Monoclinic Mn3CoPt2Ni2 from first principles

This crystal was derived from Fe2PtNi (Cmmm; itself made from NiFe by substitution) by replacing Fe by Co, then replacing 75% of the Co by Mn in an ordered pattern.

VASP relaxed the cell in PBEsol, with PBE PAW potentials (Mn_pv, Co, Ni, Pt), a 500 eV cutoff, Gaussian smearing of 0.1 eV. That geometry also served for all-electron revPBE (FLEUR). A copy was also relaxed with the machine-learned potential SevenNet-0.

Computing times, on virtual CPUs of a shared server
Method | k-points | One run
PBEsol (VASP) | 9×9×9 | not given
revPBE (FLEUR) | 9×9×9 | 19 min on 8 CPUs
SevenNet-0 | n/a | under 1 s on 1 CPU
One run is the wall time to compute the 8-atom cell from scratch, at fixed geometry with those k-points, plus any analysis of its bands, orbitals and charges, which differs between methods.

The density of states is a broadened average over interpolated bands, and can be 20% or more from the value at the Fermi level itself. The formation energy's elemental references include antiferromagnetic fcc Mn. The spins were started parallel, and another order may lie lower.

The crystal is monoclinic (C2/m). Its primitive cell in extended XYZ format, in Å:
8
Lattice="0 -5.2588 -0.01 2.6689 2.6224 -3.5682 2.6689 -2.6224 3.5682" pbc="T T T"
Mn 2.669 1.311 -1.784
Mn 2.669 -1.311 1.784
Mn 2.669 -1.318 -1.789
Co 2.669 -3.941 1.779
Ni 4.003 0 0
Ni 1.334 0 0
Pt 4.003 -2.629 -0.005
Pt 1.334 -2.629 -0.005

At 0 K, SevenNet-0 finds it unstable, with imaginary vibration at the zone centre (down to 40i cm⁻¹). Its PBEsol energy of mixing from Co2PtNi and Mn2PtNi in the Cmmm structure is −4 meV/atom.

Formation energy (eV/atom): PBEsol gives −0.067, SevenNet-0 gives −0.148
Spin moment per atom (μB): PBEsol gives 1.62, revPBE gives 1.66
Volume per atom (Å³): PBEsol gives 12.54, SevenNet-0 gives 13.27
Bulk modulus (GPa): SevenNet-0 gives 140
Density of states within 0.4 eV of E_F (states/eV per atom): PBEsol gives 1.11, revPBE gives 1.01

It has no band gap in PBEsol, and the states at the Fermi level are mainly Mn d and Co d.